Relaxed structures: U3Si

Films of U3Si with (101) faces were cut to different thicknesses. Each has the bulk's composition, and bare surfaces. The in-plane lattice was held at the bulk's, and all atoms relaxed.

U3Si (I4/mcm), relaxed in r2SCAN:
{"group": "I4/mcm", "cell": {"a": 5.954, "c": 8.542}, "sites": [["Si", "4a", 0, 0, 0.25], ["U", "4b", 0, 0.5, 0.25], ["U", "8h", 0.2189, 0.2811, 0.5]]}

The (101) surface of U3Si (I4/mcm), 4.8 Å film, relaxed in r2SCAN:
8
Lattice="5.9967 0.0126 0 -2.9674 5.1628 0 0 0 15.7197" pbc="T T F"
Si 4.524 2.485 6.383
U 0.268 4.948 6.738
U 2.866 4.993 6.749
U 1.516 2.414 7.102
U -1.421 4.509 8.617
U 3.226 1.942 8.97
U -0.173 1.974 8.982
Si 1.568 4.45 9.337

The (101) surface of U3Si (I4/mcm), 4.8 Å film, relaxed in PBEsol:
8
Lattice="5.9314 0.0008 0 -2.9452 5.124 0 0 0 15.7197" pbc="T T F"
Si 4.476 2.472 6.408
U 0.232 4.929 6.749
U 2.836 4.95 6.754
U 1.506 2.37 7.086
U -1.426 4.493 8.634
U -0.152 1.934 8.97
U 3.176 1.913 8.965
Si 1.536 4.392 9.312

The (101) surface of U3Si (I4/mcm), 7.3 Å film, relaxed in r2SCAN:
12
Lattice="5.9967 0.0126 0 -2.9674 5.1628 0 0 0 18.1383" pbc="T T F"
Si 4.609 2.424 6.577
U 0.089 5.001 6.627
U 2.898 4.897 6.684
U 1.604 2.559 6.853
U -1.478 4.625 8.666
U 2.971 1.873 9.069
Si 1.48 4.466 9.069
U -0.198 1.927 9.472
U 3.065 3.399 11.286
U 4.686 0.775 11.511
U 0.395 3.458 11.454
Si 1.67 0.734 11.562

The (101) surface of U3Si (I4/mcm), 7.3 Å film, relaxed in PBEsol:
12
Lattice="5.9314 0.0008 0 -2.9452 5.124 0 0 0 18.1383" pbc="T T F"
Si 4.55 2.399 6.604
U 0.073 4.97 6.648
U 2.861 4.861 6.696
U 1.578 2.523 6.872
U -1.463 4.577 8.684
U 2.937 1.846 9.069
Si 1.46 4.416 9.069
U -0.194 1.898 9.454
U 3.037 3.362 11.267
U 0.37 3.43 11.442
Si 1.648 0.731 11.534
U 4.625 0.77 11.49

The (101) surface of U3Si (I4/mcm), 9.7 Å film, relaxed in r2SCAN:
16
Lattice="5.9967 0.0126 0 -2.9674 5.1628 0 0 0 20.5569" pbc="T T F"
Si -1.472 2.617 6.445
U 0.511 4.939 6.623
U 0.081 0.135 6.85
U 1.465 2.493 6.853
U 2.981 1.663 8.93
U -1.392 4.423 8.934
U -0.24 1.911 9.134
Si 1.623 4.296 9.195
Si 1.487 0.925 11.362
U 3.35 3.311 11.422
U 4.502 0.798 11.623
U 0.128 3.559 11.627
U 1.644 2.729 13.703
U 3.029 5.087 13.707
U 2.598 0.282 13.934
Si -1.415 2.592 14.112

The (101) surface of U3Si (I4/mcm), 9.7 Å film, relaxed in PBEsol:
16
Lattice="5.9314 0.0008 0 -2.9452 5.124 0 0 0 20.5569" pbc="T T F"
Si -1.473 2.599 6.466
U 0.431 4.925 6.694
U 0.084 0.132 6.893
U 1.445 2.474 6.902
U 2.955 1.647 8.936
U -1.382 4.384 8.933
U -0.255 1.907 9.128
Si 1.604 4.257 9.224
Si 1.461 0.913 11.332
U 3.32 3.264 11.429
U 4.447 0.787 11.624
U 0.111 3.524 11.621
U 1.62 2.696 13.655
U 2.982 5.038 13.664
U 2.634 0.245 13.863
Si -1.393 2.571 14.091
